Crystal record: ScPd4ZnGa2 (P4/mmm)

The starting structure is a calculated one from the Open Quantum Materials Database.

Method
Our DFT code relaxed the cell in r2SCAN, with our DFT code's soft PAW datasets, plane waves to 500 eV, Gaussian smearing of 0.1 eV. A copy was also relaxed with the hybrid HSE06 (our DFT code) and PBEsol (our DFT code).

Computing times, on virtual CPUs of a shared AMD EPYC server
Method | k-points | One run
r2SCAN (our DFT code) | 8×8×6 | 49 s on 1 CPU
r2SCAN (GPAW) | 8×8×6 | not given
PBEsol (our DFT code) | 8×8×6 | 36 s on 1 CPU
r2SCAN+D3(BJ)-ATM (our DFT code) | 8×8×6 | 34 s on 1 CPU
OFR2 (VASP) | 8×8×6 | not given
HSE06 (our DFT code) | 7×7×5 | 43 s on 6 CPUs
PBEsol+DMFT (w2dynamics) | 10×10×6 | not given
One run is the wall time to compute the 8-atom cell from scratch, at fixed geometry with those k-points, plus any analysis of its bands, orbitals and charges, which differs between methods. DMFT's k-points and times are for primitive cells, which can have fewer atoms, and one run covers its bands and all the iterations of its loop.

HSE06 tends to make a metal's bands too wide and its moments too large, so a GGA is often nearer to measurement. The density of states is a broadened average over interpolated bands, and can be 20% or more from the value at the Fermi level itself.

Structure
The crystal is tetragonal (P4/mmm). Its primitive cell in extended XYZ format, in Å:
8
Lattice="4.3832 0 0 0 4.3832 0 0 0 6.2718" pbc="T T T"
Sc 0 0 0
Zn 2.192 2.192 3.136
Ga 0 0 3.136
Ga 2.192 2.192 0
Pd 0 2.192 1.642
Pd 0 2.192 4.629
Pd 2.192 0 1.642
Pd 2.192 0 4.629

Properties
Formation energy (eV/atom): r2SCAN gives −0.732, HSE06 gives −0.880, PBEsol gives −0.731
Volume per atom (Å³): r2SCAN gives 15.06, HSE06 gives 15.19, PBEsol gives 14.80
Bulk modulus (GPa): HSE06 gives 143, PBEsol gives 155
Density of states at E_F (states/eV per atom): r2SCAN gives 0.47, HSE06 gives 0.37, PBEsol gives 0.50
Shear modulus (GPa): HSE06 gives 37, PBEsol gives 37
Debye temperature from elasticity (K): HSE06 gives 272, PBEsol gives 270

It has no band gap in r2SCAN. It has none in HSE06 either. Dynamical mean-field theory (PBEsol+DMFT in w2dynamics; U = 5.1 eV and J = 0.7 eV on Pd d) describes the paramagnet at 600 K. Such results depend on U and J. The paramagnet is a Fermi liquid. It has a mass enhancement of 1.0 and no large unscreened d moment.

Stability
At 0 K, PBEsol finds an imaginary vibration in a supercell of 144 atoms, which may only come from too few k-points, though HSE06 finds no imaginary vibration at the zone centre.